Relaxed structures: SrCl2

Films of SrCl2 with (010) faces were cut to different thicknesses. Each has the bulk's composition, and bare surfaces. The in-plane lattice was held at the bulk's, and all atoms relaxed.

The (010) surface of SrCl2 (Pnnm), 6.6 Å film, relaxed in PBEsol (VASP):
6
Lattice="4.4441 0 0 0 6.5779 0 0 0 18.6893" pbc="T T F"
Cl 2.222 1.33 6.5
Sr 0 0.193 7.742
Cl 2.222 5.055 8.613
Cl 0 1.766 10.076
Sr 2.222 3.482 10.948
Cl 0 4.619 12.19

The (010) surface of SrCl2 (Pnnm), 10.0 Å film, relaxed in PBEsol (VASP):
9
Lattice="4.4441 0 0 0 6.5779 0 0 0 22.0143" pbc="T T F"
Cl 2.222 1.185 6.529
Sr 0 0.039 7.768
Cl 2.222 4.927 8.664
Cl 0 1.717 10.054
Sr 2.222 3.289 11.007
Cl 0 4.861 11.96
Cl 2.222 1.651 13.35
Sr 0 6.539 14.247
Cl 2.222 5.393 15.485

The (010) surface of SrCl2 (Pnnm), 13.3 Å film, relaxed in PBEsol (VASP):
12
Lattice="4.4441 0 0 0 6.5779 0 0 0 25.3392" pbc="T T F"
Cl 2.222 1.25 6.565
Sr 0 0.11 7.805
Cl 2.222 4.989 8.685
Cl 0 1.795 10.087
Sr 2.222 3.375 11.035
Cl 0 4.925 12.003
Cl 2.222 1.636 13.336
Sr 0 0.086 14.304
Cl 2.222 5.084 15.252
Cl 0 1.7 16.655
Sr 2.222 3.399 17.534
Cl 0 4.539 18.775

The (010) surface of SrCl2 (Pnnm), 16.6 Å film, relaxed in PBEsol (VASP):
15
Lattice="4.4441 0 0 0 6.5779 0 0 0 28.6642" pbc="T T F"
Cl 2.222 1.171 6.551
Sr 0 0.043 7.803
Cl 2.222 4.936 8.711
Cl 0 1.74 10.074
Sr 2.222 3.302 11.05
Cl 0 4.84 12.039
Cl 2.222 1.537 13.332
Sr 0 0 14.332
Cl 2.222 5.041 15.332
Cl 0 1.737 16.625
Sr 2.222 3.276 17.614
Cl 0 4.837 18.59
Cl 2.222 1.642 19.953
Sr 0 6.534 20.861
Cl 2.222 5.407 22.113
